Relaxed structures: NbWMo2S8

Hydrostatic pressure was applied to NbWMo2S8. The atoms and the lattice relaxed at each pressure.

NbWMo2S8 (Cm), relaxed in PBE+D3(BJ):
{"group": "Cm", "cell": {"a": 24.511, "b": 3.193, "c": 5.535, "beta": 103.03}, "sites": [["Mo", "2a", 0.125, 0, 0.4604], ["Mo", "2a", 0.375, 0.5, 0.5427], ["Nb", "2a", 0.125, 0.5, 0.9555], ["S", "2a", 0.0586, 0, 0.721], ["S", "2a", 0.0599, 0.5, 0.2312], ["S", "2a", 0.1901, 0.5, 0.3614], ["S", "2a", 0.1914, 0, 0.8534], ["S", "2a", 0.3099, 0, 0.6438], ["S", "2a", 0.31, 0.5, 0.1432], ["S", "2a", 0.44, 0.5, 0.2733], ["S", "2a", 0.44, 0, 0.7735], ["W", "2a", 0.375, 0, 0.0407]]}

NbWMo2S8 (started in Cm), at 1.5 GPa, relaxed in PBE+D3(BJ):
12
Lattice="0.0003 3.178 0.0001 -1.1136 0 5.3958 12.0589 -1.5878 -0.3186" pbc="T T T"
Nb 8.994 0.001 0.001
S 7.254 1.59 0.589
S 1.169 1.589 1.179
S 10.36 1.59 1.23
S 4.214 1.589 1.806
Mo 2.506 0 2.388
Mo 8.444 1.59 2.673
S 6.736 0.001 3.244
S 0.611 0 3.877
S 9.785 0.001 3.874
S 3.654 0 4.507
W 1.946 1.589 5.096

NbWMo2S8 (started in Cm), at 3 GPa, relaxed in PBE+D3(BJ):
12
Lattice="0.0003 3.1646 0.0001 -1.1087 0 5.3727 11.9144 -1.5811 -0.3362" pbc="T T T"
Nb 8.886 0.001 -0.014
S 7.146 1.583 0.571
S 1.133 1.583 1.169
S 10.254 1.583 1.211
S 4.181 1.583 1.796
Mo 2.473 0 2.374
Mo 8.338 1.583 2.648
S 6.63 0.001 3.214
S 9.681 0.001 3.845
S 0.578 0 3.854
S 3.623 0 4.484
W 1.915 1.583 5.07

NbWMo2S8 (started in Cm), at 4.5 GPa, relaxed in PBE+D3(BJ):
12
Lattice="0.0002 3.152 0 -1.1044 0 5.351 11.7949 -1.5753 -0.3499" pbc="T T T"
Nb 8.797 0.001 -0.026
S 7.056 1.577 0.555
S 1.103 1.576 1.159
S 10.166 1.576 1.196
S 4.153 1.576 1.787
Mo 2.445 0 2.36
Mo 8.25 1.576 2.626
S 6.542 0.001 3.188
S 0.55 0 3.832
S 9.596 0 3.819
S 3.598 0 4.463
W 1.889 1.576 5.045

NbWMo2S8 (Cm), at 6 GPa, relaxed in PBE+D3(BJ):
{"group": "Cm", "cell": {"a": 23.397, "b": 3.14, "c": 5.443, "beta": 103.43}, "sites": [["Mo", "2a", 0.125, 0, 0.46], ["Mo", "2a", 0.375, 0.5, 0.5425], ["Nb", "2a", 0.125, 0.5, 0.9561], ["S", "2a", 0.0552, 0, 0.7178], ["S", "2a", 0.0565, 0.5, 0.2276], ["S", "2a", 0.1936, 0.5, 0.3647], ["S", "2a", 0.1948, 0, 0.8569], ["S", "2a", 0.3065, 0, 0.64], ["S", "2a", 0.3066, 0.5, 0.1401], ["S", "2a", 0.4434, 0, 0.7765], ["S", "2a", 0.4435, 0.5, 0.2771], ["W", "2a", 0.3751, 0, 0.0408]]}
